Computed properties of Ni5PdGe3 (Amm2)

This crystal was derived from Pd2Ge (P-62m) by replacing 83.3% of the Pd by Ni in an ordered pattern.

Method
The geometry is from r2SCAN (VASP, 500 eV cutoff) under symmetry constraints. Values from PBEsol (Quantum ESPRESSO), the machine-learned potential MACE-MPA-0 and SOGGA (VASP) follow a separate relaxation.

Computing times, on virtual CPUs of a shared Intel Xeon server
Method | k-points | One run
r2SCAN (VASP) | 6×6×10 | not given
PBEsol (Quantum ESPRESSO) | 6×6×10 | 2.6 min on 8 CPUs
SOGGA (VASP) | 6×6×10 | not given
MACE-MPA-0 | n/a | under 1 s on 1 CPU
One run is the wall time to compute the 9-atom cell from scratch, at fixed geometry with those k-points, plus any analysis of its bands, orbitals and charges, which differs between methods.

The properties listed below are for a state with no moment on Ni. SOGGA is a GGA for solids, which keeps the gradient expansion to second order. The density of states is a broadened average over interpolated bands, and can be 20% or more from the value at the Fermi level itself.

Structure
data_Ni5PdGe3
_symmetry_space_group_name_H-M 'Amm2'
_symmetry_Int_Tables_number 38
_cell_length_a 2.994
_cell_length_b 11.287
_cell_length_c 6.585
_cell_angle_alpha 90
_cell_angle_beta 90
_cell_angle_gamma 90
loop_
_atom_site_label
_atom_site_fract_x
_atom_site_fract_y
_atom_site_fract_z
Ge1 0 0 0.0152
Ge2 0.5 0.1708 0.4917
Ni1 0 0.3057 0.3158
Ni2 0 0 0.3722
Ni3 0.5 0.1429 0.1406
Pd1 0.5 0 0.7163

Properties
Formation energy (eV/atom): r2SCAN gives −0.275, PBEsol gives −0.350, MACE-MPA-0 gives −0.308, SOGGA gives −0.402
Volume per atom (Å³): r2SCAN gives 12.36, PBEsol gives 12.12, MACE-MPA-0 gives 12.57, SOGGA gives 12.00
Bulk modulus (GPa): MACE-MPA-0 gives 161
Density of states within 0.4 eV of E_F (states/eV per atom): r2SCAN gives 0.40, PBEsol gives 0.47, SOGGA gives 0.49

It has no band gap in r2SCAN, and the states at the Fermi level are mainly Ni d.

Stability
At 0 K, MACE-MPA-0 finds no imaginary vibration in a supercell of 18 atoms. Its r2SCAN energy of mixing from Pd2Ge and Ni2Ge in the P-62m structure is +44 meV/atom.